Relaxed structures from a DFT study of interstitial Mn in GaAs (F-43m)

They can include metastable forms and reference structures, such as a clean host or a free molecule. Learned potentials proposed many of the starting structures, and made any amorphous part.

A periodic cell (As27Ga27Mn, charge +1, atomic moments summing to 3.7 μB), relaxed in r2SCAN:
55
Lattice="-8.502 0 8.502 0 8.502 8.502 -8.502 8.502 0" pbc="T T T"
Ga -2.922 5.701 2.83
Ga -5.68 8.486 2.839
Ga -8.472 11.206 2.804
As -4.28 4.245 4.242
As -7.102 7.074 4.244
As -9.93 9.897 4.248
Ga -2.847 2.834 5.641
Ga -5.688 5.669 5.658
Ga -8.511 8.484 5.66
Ga -5.642 11.296 5.746
Ga -2.938 8.593 5.785
As -12.771 9.916 7.046
As -9.929 12.758 7.042
As -7.092 4.242 7.073
As -9.94 7.085 7.077
As -4.291 7.064 7.116
As -7.121 9.904 7.101
Ga -5.677 2.819 8.473
Ga -8.509 5.669 8.46
Ga -11.368 8.507 8.473
Ga -5.655 8.546 8.499
Ga -2.876 11.33 8.504
Ga -8.53 11.352 8.486
Ga -11.321 14.162 8.481
Ga -5.713 14.172 8.489
Ga -8.522 16.971 8.493
As -12.789 7.095 9.881
As -7.08 7.083 9.934
As -15.571 9.866 9.868
As -9.962 9.933 9.882
As -12.725 12.716 9.865
As -7.112 12.751 9.908
As -9.932 15.573 9.916
As -9.906 4.237 9.95
As -4.258 9.921 9.954
Ga -8.578 8.562 11.335
Ga -11.349 11.329 11.34
Ga -5.708 11.34 11.33
Ga -14.068 14.116 11.303
Ga -8.521 14.16 11.332
Ga -11.341 16.982 11.337
Mn -8.466 5.675 11.581
As -7.114 9.919 12.749
As -15.502 12.631 12.689
As -9.937 12.747 12.749
As -10.077 7.205 12.786
As -12.783 9.925 12.751
As -12.763 15.578 12.753
Ga -5.695 8.497 14.147
Ga -8.546 5.711 14.166
Ga -8.524 11.341 14.164
Ga -11.345 14.163 14.163
As -9.915 9.941 15.623
As -12.76 12.773 15.606
As -15.611 15.59 15.561

A periodic cell (As27Ga27Mn, atomic moments summing to 3 μB), relaxed in r2SCAN:
55
Lattice="-8.502 0 8.502 0 8.502 8.502 -8.502 8.502 0" pbc="T T T"
Ga -8.39 8.496 0.126
Ga -2.832 0.021 2.82
Ga -5.687 2.861 2.83
Ga -8.491 5.698 2.84
Ga -0.151 2.966 2.93
Ga -2.891 5.728 2.856
Ga -5.706 8.577 2.872
As -4.304 4.3 4.259
As -7.099 7.14 4.256
As -9.99 9.949 4.297
Ga -8.485 2.828 5.719
Ga -2.903 2.897 5.69
Ga -11.311 5.666 5.66
Ga -5.69 5.732 5.686
Ga -0.083 5.673 5.651
Ga -8.515 8.547 5.666
As -7.09 4.299 7.102
As -9.912 7.107 7.067
As -4.253 7.127 7.108
As -12.809 9.926 7.124
As -7.094 9.951 7.085
As -9.956 12.778 7.116
Ga -5.64 14.075 8.444
Ga -11.307 2.817 8.51
Ga -8.514 5.708 8.517
Ga -2.828 5.73 8.534
Ga -11.278 8.528 8.484
Ga -5.682 8.536 8.512
Ga -8.511 11.361 8.503
Ga -5.689 2.951 8.581
Mn -14.455 8.431 8.616
As -12.778 7.126 9.842
As -9.984 4.331 9.919
As -7.089 7.111 9.934
As -4.257 9.945 9.929
As -9.916 9.951 9.931
As -7.091 12.777 9.908
As -9.9 15.627 9.943
As -12.715 12.808 9.953
As -15.596 10.162 10.102
Ga -5.683 5.688 11.348
Ga -8.504 8.529 11.347
Ga -11.321 11.364 11.36
As -12.702 15.581 12.72
As -9.95 7.135 12.757
As -12.726 9.94 12.773
As -7.081 9.941 12.761
As -15.612 12.793 12.78
As -9.873 12.752 12.775
Ga -5.633 8.469 14.076
Ga -11.314 8.556 14.225
Ga -14.178 11.351 14.155
As -15.488 15.483 15.448
As -12.698 12.711 15.559
As -9.843 9.895 15.669

A periodic cell (As27Ga27Mn, atomic moments summing to 2.8 μB), relaxed in r2SCAN:
55
Lattice="-8.502 0 8.502 0 8.502 8.502 -8.502 8.502 0" pbc="T T T"
Ga -2.846 5.632 2.846
Ga -0.072 2.842 2.854
Ga -5.659 8.52 2.878
As -4.293 4.237 4.234
As -7.103 7.091 4.233
As -9.962 9.898 4.242
Ga -0.065 5.627 5.628
Ga -5.692 5.679 5.643
Ga -8.515 8.494 5.643
Ga -2.877 2.822 5.656
As -9.927 7.087 7.049
As -7.106 9.923 7.05
As -7.109 4.274 7.052
As -4.271 7.096 7.055
As -12.798 9.909 7.076
As -9.958 12.737 7.075
Ga -5.686 2.892 8.474
Ga -8.528 5.671 8.48
Ga -2.861 5.682 8.475
Ga -11.307 8.521 8.46
Ga -5.693 8.51 8.47
Ga -0.104 8.534 8.466
Ga -8.525 11.321 8.476
Ga -5.706 14.079 8.459
Mn -14.792 7.869 9.052
As -9.943 4.249 9.895
As -12.64 7.097 9.896
As -7.111 7.092 9.889
As -9.935 9.931 9.897
As -4.275 9.925 9.887
As -15.608 10.042 9.911
As -7.127 12.721 9.896
As -12.768 12.781 9.895
As -9.962 15.597 9.894
Ga -5.703 5.673 11.307
Ga -8.532 8.499 11.31
Ga -2.87 8.499 11.3
Ga -5.7 11.329 11.3
Ga -11.353 11.356 11.3
Ga -8.52 14.188 11.297
As -9.946 7.081 12.731
As -12.754 9.946 12.738
As -7.119 9.935 12.71
As -15.614 12.751 12.725
As -9.939 12.773 12.722
As -12.776 15.592 12.707
Ga -11.351 8.509 14.143
Ga -5.683 8.524 14.083
Ga -14.196 11.344 14.14
Ga -8.518 11.357 14.135
Ga -11.359 14.194 14.135
As -15.634 15.618 15.411
As -9.952 9.954 15.547
As -12.768 12.756 15.545
Ga -11.366 11.349 16.979

A periodic cell (As27Ga27Mn, charge +1, atomic moments summing to 3.7 μB), relaxed in r2SCAN:
55
Lattice="-8.502 0 8.502 0 8.502 8.502 -8.502 8.502 0" pbc="T T T"
Ga -2.859 5.661 2.836
Ga -0.112 2.908 2.874
Ga -5.708 8.512 2.882
As -4.311 4.257 4.22
As -7.125 7.071 4.238
As -9.958 9.899 4.236
Ga -2.825 2.9 5.587
Ga -0.085 5.642 5.604
Ga -5.704 5.67 5.66
Ga -8.529 8.497 5.653
Ga -2.872 8.494 5.662
Ga -5.709 11.313 5.652
As -12.734 9.951 7.037
As -7.127 4.251 7.062
As -9.946 7.07 7.054
As -4.286 7.08 7.071
As -7.119 9.906 7.07
As -9.949 12.75 7.083
Ga -5.706 2.875 8.49
Ga -8.532 5.671 8.483
Ga -2.87 5.673 8.484
Mn -14.245 8.508 8.471
Ga -11.303 8.505 8.474
Ga -5.705 8.49 8.484
Ga -0.065 8.517 8.484
Ga -8.534 11.316 8.479
Ga -2.869 11.31 8.489
Ga -5.695 14.036 8.48
As -9.974 4.264 9.879
As -12.808 7.061 9.871
As -7.121 7.08 9.902
As -9.948 9.922 9.913
As -4.287 9.903 9.899
As -7.131 12.717 9.916
As -12.777 12.757 9.911
As -9.946 15.58 9.902
As -15.663 9.965 9.975
Ga -5.707 5.67 11.312
Ga -8.532 8.495 11.314
Ga -2.871 8.494 11.308
Ga -11.366 11.339 11.32
Ga -5.7 11.31 11.316
Ga -8.533 14.164 11.314
As -9.963 7.098 12.729
As -12.77 9.922 12.743
As -7.129 9.916 12.734
As -15.608 12.754 12.745
As -9.948 12.753 12.733
As -12.778 15.573 12.729
Ga -5.697 8.503 14.105
Ga -8.538 11.336 14.148
Ga -11.368 14.16 14.147
As -12.766 12.713 15.55
As -9.952 9.921 15.56
As -15.61 15.503 15.568

A periodic cell (As27Ga27Mn, charge -1, atomic moments summing to 2.3 μB), relaxed in r2SCAN:
55
Lattice="-8.502 0 8.502 0 8.502 8.502 -8.502 8.502 0" pbc="T T T"
Ga -2.844 5.64 2.83
Ga -5.774 8.433 2.78
Ga -0.076 2.855 2.859
As -4.3 4.252 4.228
As -7.146 7.085 4.247
As -9.972 9.904 4.25
Ga -0.052 5.634 5.625
Ga -5.71 5.689 5.635
Ga -2.89 2.837 5.664
Ga -8.522 8.498 5.653
As -7.117 4.27 7.036
As -9.925 7.082 7.038
As -4.278 7.089 7.058
As -12.808 9.898 7.089
As -7.112 9.93 7.058
As -9.956 12.751 7.08
Ga -5.7 2.918 8.483
Ga -8.531 5.664 8.477
Ga -2.86 5.687 8.49
Ga -11.258 8.521 8.46
Ga -5.696 8.509 8.473
Ga -8.513 11.343 8.489
Ga -5.742 14.176 8.515
Ga -8.491 16.927 8.56
Mn -14.559 8.072 8.851
As -9.948 4.244 9.891
As -12.588 7.124 9.882
As -7.113 7.086 9.891
As -4.28 9.93 9.891
As -9.924 9.952 9.901
As -15.622 10.089 9.904
As -12.762 12.775 9.899
As -7.132 12.751 9.902
As -9.973 15.586 9.921
Ga -5.702 5.666 11.309
Ga -8.532 8.501 11.312
Ga -2.874 8.498 11.301
Ga -11.39 11.316 11.32
Ga -5.712 11.348 11.287
Ga -8.553 14.164 11.326
As -9.947 7.081 12.731
As -12.82 9.878 12.699
As -7.12 9.953 12.704
As -15.609 12.746 12.732
As -12.763 15.584 12.702
As -9.969 12.727 12.75
Ga -5.68 8.519 14.041
Ga -11.358 8.523 14.143
Ga -14.178 11.329 14.14
Ga -8.543 11.313 14.17
Ga -11.38 14.166 14.156
As -15.607 15.624 15.367
As -9.912 9.874 15.61
As -12.8 12.767 15.582
Ga -11.358 11.33 16.96

A periodic cell (As27Ga27Mn, charge -1, atomic moments summing to 2.5 μB), relaxed in r2SCAN:
55
Lattice="-8.502 0 8.502 0 8.502 8.502 -8.502 8.502 0" pbc="T T T"
Ga -5.693 2.849 2.844
Ga -5.624 8.454 2.839
Ga -2.729 5.64 3.02
As -7.093 7.072 4.24
As -9.916 9.94 4.207
As -4.258 4.233 4.258
Ga -5.661 5.65 5.633
Ga -0.205 5.782 5.61
Ga -8.521 8.51 5.631
Ga -11.343 11.321 5.667
Ga -5.743 11.405 5.679
Ga -3.057 8.653 5.9
As -7.019 4.145 6.969
As -9.912 7.066 7.039
As -12.706 9.838 7.084
As -7.144 9.949 7.071
As -9.954 12.77 7.073
As -4.364 7.062 7.168
Ga -8.419 5.581 8.292
Ga -11.366 2.915 8.541
Ga -14.193 5.717 8.509
Ga -2.853 5.655 8.496
Ga -11.296 8.44 8.547
Ga -5.753 8.538 8.523
Ga -0.017 8.485 8.48
Ga -14.137 11.274 8.459
Ga -8.557 11.339 8.511
As -9.775 4.28 9.841
As -7.114 6.996 9.836
As -15.534 9.841 9.877
As -4.284 9.945 9.921
As -12.702 12.672 9.876
As -7.105 12.757 9.906
As -9.944 15.587 9.911
As -12.688 7.008 9.978
As -9.862 9.842 9.965
Ga -14.09 14.128 11.229
Ga -2.853 8.518 11.32
Ga -16.95 11.264 11.252
Ga -11.318 11.262 11.344
Ga -8.521 14.164 11.322
Ga -8.48 8.387 11.469
Mn -8.703 5.745 11.6
As -15.57 12.779 12.621
As -7.076 9.897 12.737
As -9.931 12.732 12.737
As -12.771 15.578 12.707
As -12.838 9.976 12.782
As -10.19 7.415 12.902
Ga -8.527 11.28 14.126
Ga -11.357 14.168 14.135
Ga -5.681 8.479 14.161
As -15.641 15.573 15.543
As -12.785 12.796 15.584
As -9.946 9.98 15.655

A periodic cell (As27Ga27Mn, atomic moments summing to 3 μB), relaxed in r2SCAN:
55
Lattice="-8.502 0 8.502 0 8.502 8.502 -8.502 8.502 0" pbc="T T T"
Ga -2.846 2.873 0.046
Ga -5.67 8.482 2.836
Ga -8.459 11.209 2.809
Ga -2.889 5.707 2.863
As -4.267 4.261 4.256
As -7.098 7.076 4.251
As -9.92 9.902 4.252
Ga -2.845 2.832 5.65
Ga -5.679 5.675 5.674
Ga -8.512 8.487 5.67
Ga -5.664 11.323 5.723
Ga -2.95 8.611 5.807
As -12.766 9.892 7.044
As -9.939 12.772 7.042
As -7.079 4.227 7.067
As -9.934 7.074 7.078
As -4.309 7.087 7.146
As -7.12 9.919 7.099
Ga -8.479 5.657 8.442
Ga -2.827 5.658 8.482
Ga -11.357 8.493 8.485
Ga -0.013 8.46 8.472
Ga -5.688 8.558 8.543
Ga -14.168 11.304 8.471
Ga -8.544 11.354 8.482
Ga -5.721 14.185 8.472
As -12.78 7.076 9.889
As -7.085 7.057 9.925
As -15.569 9.855 9.866
As -9.937 9.91 9.893
As -12.72 12.709 9.862
As -7.112 12.755 9.905
As -9.934 15.581 9.913
As -9.852 4.269 9.97
As -4.255 9.943 9.959
Ga -11.343 11.312 11.335
Ga -5.7 11.356 11.343
Ga -14.072 14.112 11.288
Ga -8.52 14.165 11.331
Ga -11.341 16.995 11.34
Ga -8.572 8.514 11.373
Mn -8.502 5.661 11.548
As -15.486 12.646 12.646
As -7.11 9.917 12.747
As -9.936 12.743 12.746
As -12.76 15.576 12.743
As -10.122 7.255 12.792
As -12.793 9.933 12.759
Ga -8.602 5.676 14.057
Ga -5.707 8.474 14.147
Ga -8.522 11.332 14.163
Ga -11.351 14.16 14.163
As -15.654 15.55 15.519
As -9.923 9.962 15.64
As -12.762 12.765 15.607

A periodic cell (As64Ga64Mn, charge +1, atomic moments summing to 3.7 μB), relaxed in r2SCAN:
129
Lattice="-11.336 0 11.336 0 11.336 11.336 -11.336 11.336 0" pbc="T T T"
Ga -5.672 2.841 2.833
Ga -2.848 5.677 2.833
Ga -11.329 8.497 2.834
Ga -5.667 8.504 2.836
Ga -8.496 11.32 2.832
As -4.251 4.252 4.249
As -7.084 7.084 4.246
As -12.742 12.757 4.223
As -9.917 9.916 4.251
Ga -2.821 2.832 5.647
Ga -5.669 5.671 5.66
Ga -8.498 8.498 5.661
Ga -2.856 8.512 5.69
Ga -11.335 11.345 5.652
Ga -5.661 11.316 5.691
As -7.077 4.244 7.075
As -9.922 7.089 7.078
As -4.263 7.078 7.1
As -12.76 9.929 7.06
As -7.096 9.907 7.1
As -15.571 12.742 7.056
As -9.923 12.769 7.064
As -12.734 15.577 7.063
Ga -5.65 2.818 8.467
Ga -8.499 5.666 8.469
Ga -17.003 8.501 8.5
Ga -11.346 8.516 8.472
Ga -5.644 8.529 8.51
Ga -14.167 11.335 8.495
Ga -2.834 11.336 8.508
Ga -8.501 11.369 8.477
Ga -11.332 14.171 8.501
Ga -14.133 17.003 8.469
Ga -8.503 17.008 8.504
As -12.793 7.109 9.862
As -15.581 9.918 9.914
As -4.245 9.925 9.945
As -9.941 9.963 9.864
As -18.391 12.699 9.853
As -12.75 12.75 9.913
As -7.088 12.762 9.913
As -15.53 15.558 9.853
As -9.918 15.589 9.915
As -12.745 18.414 9.91
As -9.906 4.261 9.953
As -7.096 7.07 9.957
Ga -11.438 5.73 11.321
Ga -14.176 8.504 11.337
Ga -8.557 8.611 11.322
Ga -16.995 11.326 11.335
Ga -11.338 11.345 11.337
Ga -5.675 11.353 11.335
Ga -19.772 14.052 11.304
Ga -14.158 14.162 11.337
Ga -8.504 14.176 11.333
Ga -2.848 14.181 11.336
Ga -16.881 16.942 11.305
Ga -11.33 17.003 11.333
Ga -14.151 19.83 11.334
Ga -8.5 19.834 11.333
Ga -11.324 22.657 11.334
Mn -8.488 5.637 11.747
As -15.592 7.09 12.749
As -10.085 7.26 12.716
As -18.415 9.915 12.747
As -21.244 12.742 12.75
As -9.921 12.759 12.749
As -18.231 15.404 12.683
As -12.747 15.584 12.747
As -7.086 15.589 12.748
As -15.57 18.413 12.75
As -12.762 4.259 12.754
As -12.769 9.936 12.752
As -7.089 9.935 12.756
As -15.581 12.746 12.755
As -4.255 12.76 12.753
As -9.916 18.419 12.751
As -12.744 21.249 12.753
Ga -11.322 2.845 14.153
Ga -8.525 5.692 14.2
Ga -5.676 8.49 14.151
Ga -14.173 11.341 14.173
Ga -2.831 11.336 14.154
Ga -8.509 11.352 14.171
Ga -11.338 14.169 14.171
Ga -14.152 16.999 14.169
Ga -8.501 17.003 14.165
Ga -11.425 8.591 14.279
Ga -16.928 14.094 14.286
As -12.783 7.079 15.618
As -15.588 9.921 15.589
As -9.912 9.949 15.618
As -18.434 12.722 15.619
As -12.754 12.755 15.59
As -7.083 12.755 15.585
As -21.253 15.591 15.583
As -15.555 15.6 15.62
As -9.918 15.585 15.581
As -18.422 18.421 15.581
As -12.748 18.421 15.588
As -15.589 21.247 15.558
Ga -5.662 11.327 16.984
Ga -11.346 11.357 17.026
Ga -19.833 14.184 17.006
Ga -14.15 14.163 17.028
Ga -8.504 14.172 16.996
Ga -22.662 17.008 17.004
Ga -17.016 17.002 17.005
Ga -11.33 17.001 16.996
Ga -19.839 19.828 17.003
Ga -14.176 19.841 16.988
As -12.756 9.922 18.429
As -15.584 12.749 18.429
As -9.911 12.766 18.435
As -18.423 15.591 18.426
As -12.74 15.598 18.435
As -21.255 18.422 18.421
As -15.601 18.429 18.398
As -18.409 21.237 18.396
Ga -11.335 8.503 19.837
Ga -11.364 14.144 19.843
Ga -17.003 14.171 19.835
Ga -14.201 17.005 19.812
Ga -19.835 22.637 19.803
As -15.594 15.593 21.249
As -21.246 21.249 21.246
As -12.759 12.747 21.281
As -18.419 18.423 21.252
Ga -17.008 17.008 22.669

A periodic cell (As64Ga64Mn, atomic moments summing to 2.9 μB), relaxed in r2SCAN:
129
Lattice="-11.336 0 11.336 0 11.336 11.336 -11.336 11.336 0" pbc="T T T"
Ga 0.001 0 0.001
Ga -8.511 11.332 2.843
Ga -11.339 14.16 2.842
Ga -2.842 5.662 2.854
Ga -5.673 8.492 2.853
As -4.261 4.247 4.255
As -7.086 7.072 4.256
As -9.926 9.915 4.257
As -12.756 12.747 4.257
Ga -2.833 2.845 5.662
Ga -11.336 5.682 5.667
Ga -5.673 5.66 5.68
Ga -8.49 8.501 5.659
Ga -2.835 8.499 5.67
Ga -16.994 11.339 5.666
Ga -11.347 11.326 5.677
Ga -5.67 11.335 5.666
Ga -8.512 14.161 5.67
As -7.091 4.243 7.095
As -9.897 7.086 7.069
As -4.253 7.083 7.087
As -12.766 9.903 7.097
As -7.082 9.919 7.083
As -9.926 12.746 7.088
As -15.584 12.771 7.069
As -12.75 15.591 7.082
Ga -8.509 0.006 8.504
Ga -11.336 2.83 8.506
Ga -8.504 5.667 8.506
Ga -2.836 5.665 8.502
Ga -11.276 8.517 8.489
Ga -5.671 8.5 8.503
Ga -0.003 8.5 8.504
Ga -8.491 11.343 8.5
Ga -2.838 11.332 8.504
Ga -14.157 11.387 8.489
Ga -5.679 14.145 8.512
Ga -17.003 14.166 8.506
Ga -11.33 14.18 8.501
Ga -8.523 16.997 8.51
Mn -14.761 7.872 9.089
As -9.918 4.245 9.921
As -12.603 7.087 9.936
As -7.087 7.083 9.921
As -9.896 9.937 9.917
As -4.254 9.915 9.922
As -15.591 10.047 9.928
As -7.09 12.744 9.932
As -18.428 12.755 9.922
As -12.737 12.771 9.916
As -15.59 15.586 9.921
As -9.925 15.583 9.929
As -12.756 18.418 9.92
Ga -8.503 2.834 11.336
Ga -17.002 5.67 11.332
Ga -8.505 8.498 11.336
Ga -11.332 11.339 11.326
Ga -5.676 11.323 11.343
Ga -2.844 14.145 11.344
Ga -14.174 14.166 11.335
Ga -8.504 14.168 11.344
Ga -17.008 17 11.34
Ga -11.349 16.996 11.341
Ga -14.171 19.836 11.338
Ga -8.523 19.828 11.342
Ga -11.319 5.618 11.387
Ga -14.154 8.508 11.423
Ga -17.051 11.35 11.383
As -12.752 21.256 12.749
As -12.776 4.232 12.77
As -15.597 7.073 12.784
As -9.915 7.082 12.76
As -18.438 9.897 12.769
As -12.738 9.935 12.769
As -7.093 9.908 12.76
As -9.922 12.749 12.756
As -4.265 12.746 12.756
As -21.254 12.752 12.756
As -15.59 12.754 12.76
As -18.424 15.583 12.756
As -12.764 15.579 12.759
As -7.083 15.59 12.751
As -15.59 18.419 12.754
As -9.926 18.408 12.754
Ga -8.502 5.668 14.169
Ga -11.332 8.499 14.174
Ga -14.172 11.341 14.177
Ga -8.504 11.333 14.173
Ga -2.834 11.345 14.157
Ga -17.004 14.169 14.17
Ga -11.339 14.168 14.173
Ga -5.677 14.168 14.172
Ga -14.175 17.003 14.171
Ga -8.506 16.996 14.173
Ga -17.004 19.835 14.173
Ga -11.329 19.838 14.158
As -12.752 7.084 15.589
As -15.586 9.918 15.589
As -9.919 9.916 15.589
As -7.088 12.749 15.592
As -18.425 12.752 15.586
As -12.753 12.752 15.592
As -21.255 15.582 15.584
As -15.59 15.58 15.585
As -9.926 15.585 15.593
As -18.429 18.418 15.583
As -12.738 18.423 15.565
As -15.585 21.276 15.563
Ga -14.159 19.854 16.942
Ga -11.333 5.667 17.002
Ga -8.505 8.499 17.002
Ga -11.338 11.332 17.006
Ga -14.175 14.165 17.003
Ga -8.505 14.168 17.007
Ga -17.055 16.954 16.986
As -15.605 18.425 18.269
As -12.755 9.917 18.423
As -15.589 12.749 18.421
As -9.925 12.753 18.421
As -18.439 15.568 18.442
As -12.741 15.573 18.407
As -21.258 18.421 18.421
As -18.436 21.271 18.409
Ga -14.17 16.902 19.833
Ga -17.091 19.844 19.827
As -12.754 12.748 21.255
As -15.604 15.543 21.27
As -18.456 18.409 21.265
As -21.258 21.255 21.254

A periodic cell (As64Ga64Mn, charge +2, atomic moments summing to 4.5 μB), relaxed in r2SCAN:
129
Lattice="-11.336 0 11.336 0 11.336 11.336 -11.336 11.336 0" pbc="T T T"
Ga -2.834 2.836 0.008
Ga -0.078 0.081 0.078
Ga -5.592 5.595 0.075
Ga -8.502 8.506 0.1
Ga -2.834 0.01 2.835
Ga -5.66 2.835 2.834
Ga -0.007 2.835 2.835
Ga -2.834 5.661 2.834
Ga -8.497 5.67 2.855
Ga -11.337 8.509 2.857
Ga -5.667 8.501 2.855
Ga -8.506 11.339 2.857
As -4.251 4.252 4.252
As -7.085 7.089 4.26
As -9.916 9.919 4.262
As -12.751 12.753 4.252
Ga -5.59 0.08 5.59
Ga -0.076 5.594 5.592
Ga -2.833 2.835 5.66
Ga -8.498 2.859 5.667
Ga -11.331 5.675 5.672
Ga -5.667 5.67 5.668
Ga -14.148 8.509 5.668
Ga -8.501 8.504 5.678
Ga -2.854 8.502 5.667
Ga -11.335 11.337 5.669
Ga -5.672 11.335 5.672
Ga -8.506 14.151 5.668
As -7.086 4.263 7.087
As -9.918 7.087 7.085
As -4.259 7.089 7.086
As -12.742 9.918 7.087
As -7.084 9.921 7.085
As -9.917 12.745 7.086
As -15.576 12.766 7.103
As -12.763 15.578 7.102
Ga -8.502 0.105 8.502
Ga -11.337 2.859 8.505
Ga -5.667 2.859 8.499
Ga -14.149 5.671 8.506
Ga -8.502 5.68 8.502
Ga -2.855 5.67 8.498
Ga -16.904 8.506 8.501
Ga -11.326 8.504 8.503
Ga -5.677 8.504 8.501
Ga -0.1 8.505 8.503
Ga -14.147 11.339 8.498
Ga -8.502 11.328 8.502
Ga -2.856 11.339 8.506
Ga -11.336 14.151 8.498
Ga -5.667 14.151 8.506
Ga -8.502 16.908 8.502
As -9.917 4.263 9.917
As -12.743 7.089 9.918
As -7.085 7.088 9.918
As -15.565 9.939 9.934
As -9.918 9.921 9.919
As -4.26 9.919 9.916
As -7.086 12.745 9.917
As -18.404 12.778 9.936
As -12.753 12.756 9.927
As -15.586 15.59 9.926
As -9.934 15.567 9.934
As -12.776 18.409 9.935
Ga -8.506 2.859 11.337
Ga -11.336 5.67 11.336
Ga -5.672 5.675 11.332
Ga -14.149 8.501 11.337
Ga -8.502 8.504 11.326
Ga -2.856 8.509 11.337
Ga -16.998 11.345 11.342
Ga -11.332 11.335 11.332
Ga -5.668 11.337 11.335
Ga -14.168 14.175 11.338
Ga -8.497 14.151 11.336
Ga -11.339 17.004 11.339
As -9.918 7.089 12.743
As -7.087 9.919 12.742
As -12.752 4.252 12.752
As -15.576 7.105 12.764
As -18.405 9.939 12.775
As -12.753 9.929 12.753
As -21.236 12.767 12.764
As -15.586 12.759 12.753
As -9.927 12.756 12.753
As -4.251 12.753 12.752
As -18.413 15.59 12.753
As -12.752 15.592 12.752
As -7.101 15.578 12.764
As -15.587 18.415 12.752
As -9.935 18.409 12.777
As -12.764 21.24 12.764
Ga -8.506 5.67 14.148
Ga -11.337 8.502 14.149
Ga -5.667 8.509 14.148
Ga -8.498 11.339 14.147
Ga -14.17 11.342 14.17
Ga -17.002 14.175 14.171
Ga -11.337 14.175 14.168
Ga -14.169 17.006 14.17
As -12.763 7.105 15.576
As -15.586 9.929 15.586
As -9.934 9.939 15.565
As -18.412 12.756 15.586
As -12.753 12.759 15.585
As -7.103 12.766 15.576
As -21.237 15.579 15.576
As -15.587 15.592 15.586
As -9.926 15.59 15.586
As -18.404 18.408 15.564
As -12.752 18.415 15.587
As -15.576 21.239 15.576
Ga -8.501 8.506 16.903
Ga -11.342 11.345 16.998
Ga -14.171 14.175 17.002
Ga -17 17.003 17
As -12.774 9.939 18.406
As -15.586 12.756 18.412
As -9.935 12.778 18.404
As -18.405 15.567 18.405
As -12.753 15.59 18.413
As -21.292 18.387 18.382
As -15.564 18.408 18.404
As -18.382 21.298 18.382
Mn -19.839 19.847 19.837
As -12.763 12.767 21.237
As -15.576 15.579 21.237
As -18.383 18.387 21.292
As -21.294 21.298 21.294

A periodic cell (As27Ga27Mn, charge +1, atomic moments summing to 3.7 μB), relaxed in r2SCAN:
55
Lattice="-8.502 0 8.502 0 8.502 8.502 -8.502 8.502 0" pbc="T T T"
Ga -5.659 5.672 0.034
Ga -8.491 8.48 0.022
Ga -5.662 2.83 2.855
Ga -8.479 5.666 2.856
Ga -2.907 5.655 2.908
Ga -5.654 8.496 2.859
Ga -8.484 11.277 2.856
As -4.257 4.204 4.3
As -7.058 7.077 4.27
As -9.911 9.888 4.269
Ga -8.468 2.825 5.659
Ga -11.295 5.667 5.684
Ga -5.638 5.678 5.688
Ga -8.469 8.492 5.677
Ga -11.327 11.292 5.692
Ga -2.87 8.619 5.753
Ga -8.558 14.14 5.783
As -7.026 4.199 7.066
As -9.88 7.082 7.101
As -4.218 7.1 7.098
As -12.733 9.865 7.1
As -7.08 9.949 7.083
As -9.94 12.694 7.144
Ga -8.413 5.648 8.423
Ga -5.557 8.628 8.444
Ga -11.317 2.86 8.508
Ga -11.299 8.485 8.529
Ga -14.142 11.289 8.506
Ga -8.479 11.334 8.543
Ga -11.33 14.169 8.523
As -6.879 7.052 9.762
As -12.737 7.088 9.943
As -15.569 9.896 9.931
As -9.886 9.901 9.939
As -12.698 12.681 9.912
As -7.065 12.752 9.946
As -9.902 15.567 9.935
As -9.868 4.287 9.967
As -4.192 9.954 9.963
Ga -8.461 8.535 11.34
Ga -14.054 14.13 11.3
Ga -11.317 16.971 11.347
Mn -8.432 6.102 11.358
Ga -11.281 11.322 11.358
As -12.751 9.95 12.754
As -7.054 9.9 12.766
As -9.887 12.749 12.772
As -15.584 12.777 12.758
As -12.73 15.565 12.772
As -10.052 7.054 12.923
Ga -14.13 11.354 14.206
Ga -14.163 16.97 14.18
As -9.867 9.953 15.63
As -12.73 12.784 15.61
As -15.582 15.568 15.608

A periodic cell (As27Ga27Mn, atomic moments summing to 3.1 μB), relaxed in r2SCAN:
55
Lattice="-8.502 0 8.502 0 8.502 8.502 -8.502 8.502 0" pbc="T T T"
Ga -2.923 2.881 0.052
Ga -5.837 5.818 0.115
Ga -2.88 5.667 2.836
Ga -8.547 5.771 2.821
Ga -5.742 8.546 2.841
Ga -0.033 2.86 2.862
As -4.289 4.256 4.258
As -7.119 7.119 4.28
As -9.954 9.931 4.266
Ga -8.459 2.844 5.618
Ga -2.847 8.413 5.639
Ga -2.87 2.843 5.679
Ga -5.703 5.674 5.669
Ga -8.548 8.515 5.697
Ga -5.649 11.38 5.739
Ga -8.521 14.152 5.681
As -7.116 4.262 7.088
As -9.968 7.06 7.081
As -4.28 7.079 7.087
As -12.788 9.928 7.096
As -7.09 9.928 7.09
As -9.948 12.756 7.096
Ga -5.701 2.849 8.508
Ga -8.541 5.674 8.506
Ga -2.868 5.667 8.508
Ga -11.372 8.49 8.49
Ga -5.692 8.503 8.506
Ga -0.089 8.577 8.494
Ga -8.507 11.347 8.493
As -9.951 4.261 9.932
As -7.096 7.069 9.921
As -9.9 9.879 9.873
As -4.295 9.922 9.937
As -15.643 9.955 9.92
As -12.777 12.754 9.925
As -9.99 15.636 9.908
As -12.79 7.136 9.965
As -7.165 12.782 9.966
Ga -11.293 11.312 11.23
Ga -8.516 8.484 11.33
Ga -5.71 11.355 11.334
Ga -2.889 8.511 11.371
Ga -14.189 14.164 11.361
As -9.918 7.048 12.739
As -12.695 9.896 12.713
As -7.093 9.897 12.739
As -9.886 12.744 12.685
As -15.59 12.745 12.787
As -12.777 15.569 12.789
Mn -11.497 11.486 14.141
Ga -5.689 8.501 14.18
Ga -11.426 14.108 14.233
As -10.016 9.989 15.506
As -15.679 15.652 15.583
As -12.919 12.874 15.799
